Computed properties of Sc2Pt3Sn (P-3m1)

The starting structure is a calculated one from the Alexandria database (agm005794416).

How was it computed?
Structure relaxed by r2SCAN in our DFT code. Also run on that structure: the hybrid HSE06 (our DFT code). Relaxed separately: PBEsol (our DFT code) and the machine-learned potential SevenNet-l3i5.

Computing times, on virtual CPUs of a shared AMD EPYC server
Method | k-points | One run
r2SCAN (our DFT code) | 8×8×3 | 76 s on 1 CPU
r2SCAN (VASP) | 8×8×3 | not given
PBEsol (our DFT code) | 8×8×3 | 42 s on 1 CPU
r2SCAN+SOC (our DFT code) | 8×8×3 | 1.9 min on 2 CPUs
HSE06 (our DFT code) | 8×8×3 | 75 s on 8 CPUs
SevenNet-l3i5 | n/a | under 1 s on 1 CPU
One run is the wall time to compute the 12-atom cell from scratch, at fixed geometry with those k-points, plus any analysis of its bands, orbitals and charges, which differs between methods.

HSE06 tends to make a metal's bands too wide and its moments too large, so a GGA is often nearer to measurement. The density of states is a broadened average over interpolated bands, and can be 20% or more from the value at the Fermi level itself.

Where are the atoms?
The crystal is trigonal (P-3m1). Its primitive cell in extended XYZ format, in Å:
12
Lattice="4.6217 0 0 -2.3108 4.0025 0 0 0 11.5477" pbc="T T T"
Sc 0 0 0
Sc 0 0 5.774
Sc 0 2.668 1.976
Sc 2.311 1.334 9.572
Sn 0 2.668 7.732
Sn 2.311 1.334 3.816
Pt 0 0 2.786
Pt 0 0 8.762
Pt 0 2.668 4.95
Pt 2.311 1.334 6.598
Pt 0 2.668 10.737
Pt 2.311 1.334 0.811

What does the calculation predict?
Property | r2SCAN | HSE06 | PBEsol | SevenNet-l3i5
Formation energy (eV/atom) | −1.086 | n/a | −1.022 | −1.051
Volume per atom (Å³) | 17.80 | n/a | 17.45 | 18.23
Bulk modulus (GPa) | n/a | n/a | 151 | 138
Density of states within 0.4 eV of E_F (states/eV per atom) | 0.45 | 0.38 | 0.48 | n/a
Shear modulus (GPa) | n/a | n/a | 27 | 18
Debye temperature from elasticity (K) | n/a | n/a | 189 | 158
Highest phonon at Γ (cm⁻¹) | n/a | n/a | 251 | 206

It has no band gap in r2SCAN, and the states at the Fermi level are mainly Sc d and Pt d. It has none in HSE06 either.

What is known of its stability?
At 0 K, PBEsol finds no imaginary vibration at the zone centre, though SevenNet-l3i5 finds it unstable, with imaginary vibration in a supercell of 48 atoms (down to 35i cm⁻¹).